Crystal record: SrYCuSe3 (Cmcm)

The starting structure is a calculated one, made by putting other elements into a structure from the Materials Project or the Crystallography Open Database and relaxing it with the learned potential PET-OMat.

Method
The geometry is from r2SCAN (our DFT code, 500 eV cutoff) under symmetry constraints. Values from PBEsol (our DFT code), the machine-learned potential PET-OMAD-S and r2SCAN+D3(BJ) (our DFT code) follow a separate relaxation.

Computing times, on virtual CPUs of a shared AMD EPYC server
Method | k-points | One run
r2SCAN (our DFT code) | 7×7×3 | 64 s on 2 CPUs
r2SCAN (VASP) | 7×7×3 | not given
PBEsol (our DFT code) | 7×7×3 | 82 s on 1 CPU
r2SCAN+D3(BJ) (our DFT code) | 7×7×3 | 67 s on 1 CPU
MS-PBEl (VASP) | 7×7×3 | not given
HSE06 (our DFT code) | 4×4×2 | 98 s on 2 CPUs
PET-OMAD-S | n/a | under 1 s on 1 CPU
One run is the wall time to compute the 12-atom cell from scratch, at fixed geometry with those k-points, plus any analysis of its bands, orbitals and charges, which differs between methods. Semilocal runs correct the energies, forces and stresses of HSE06 (our DFT code) for a coarse k-mesh, and a single run's time leaves them out.

Properties
Property | Method and value
Formation energy (eV/atom) | r2SCAN gives −1.807, PBEsol gives −1.581, PET-OMAD-S gives −1.585, r2SCAN+D3(BJ) gives −1.822
Mean static permittivity | r2SCAN+D3(BJ) gives 14.6
Bulk modulus (GPa) | PET-OMAD-S gives 49
Long-wavelength refractive index | r2SCAN+D3(BJ) gives 2.61

Stability
At 0 K, PBEsol finds almost no stiffness against one strain, though r2SCAN+D3(BJ) finds no imaginary vibration at the zone centre.

Structure
The crystal is orthorhombic, Cmcm (No. 63), with a = 4.087 Å, b = 13.552 Å, c = 10.620 Å. Its sites are Cu 4c (0, 0.4718, 1/4); Se 4c (0, 0.0779, 1/4), 8f (0, 0.3617, 0.0677); Sr 4c (0, 0.2488, 3/4); Y 4a (0, 0, 0). Sr has 6 Se at 3.11 to 3.19 Å.